Relaxed structures: K2ReCl6

In K2ReCl6, every Cl atom was replaced by Br or I. Each began in the structure of K2ReCl6, and the atoms and the lattice relaxed within its symmetry.

K2ReCl6 (Fm-3m), spin-polarized, not the ground state, relaxed in PBE (VASP):
{"group": "Fm-3m", "cell": {"a": 10.067}, "sites": [["Cl", "24e", 0, 0, 0.2358], ["K", "8c", 0.25, 0.25, 0.25], ["Re", "4a", 0, 0, 0]]}

K2ReBr6 (Fm-3m), spin-polarized, not the ground state, unstable to distortion according to a learned potential, relaxed in PBE (VASP):
{"group": "Fm-3m", "cell": {"a": 10.647}, "sites": [["Br", "24e", 0, 0, 0.2378], ["K", "8c", 0.25, 0.25, 0.25], ["Re", "4a", 0, 0, 0]]}

K2ReI6 (Fm-3m), spin-polarized, not the ground state, unstable to distortion according to a learned potential, relaxed in PBE (VASP):
{"group": "Fm-3m", "cell": {"a": 11.509}, "sites": [["I", "24e", 0, 0, 0.2383], ["K", "8c", 0.25, 0.25, 0.25], ["Re", "4a", 0, 0, 0]]}

K2ReI6 (Fm-3m), spin-polarized, not the ground state, unstable to distortion according to a learned potential, relaxed in r2SCAN (VASP):
{"group": "Fm-3m", "cell": {"a": 11.376}, "sites": [["I", "24e", 0, 0, 0.2404], ["K", "8c", 0.25, 0.25, 0.25], ["Re", "4a", 0, 0, 0]]}

K2ReBr6 (Fm-3m), held on the lattice of K2ReCl6, spin-polarized, relaxed in PBE (VASP):
{"group": "Fm-3m", "cell": {"a": 10.067}, "sites": [["Br", "24e", 0, 0, 0.2487], ["K", "8c", 0.25, 0.25, 0.25], ["Re", "4a", 0, 0, 0]]}

K2ReBr6 (Fm-3m), held on the lattice of K2ReCl6, spin-polarized, relaxed in r2SCAN (VASP):
{"group": "Fm-3m", "cell": {"a": 9.852}, "sites": [["Br", "24e", 0, 0, 0.2518], ["K", "8c", 0.25, 0.25, 0.25], ["Re", "4a", 0, 0, 0]]}
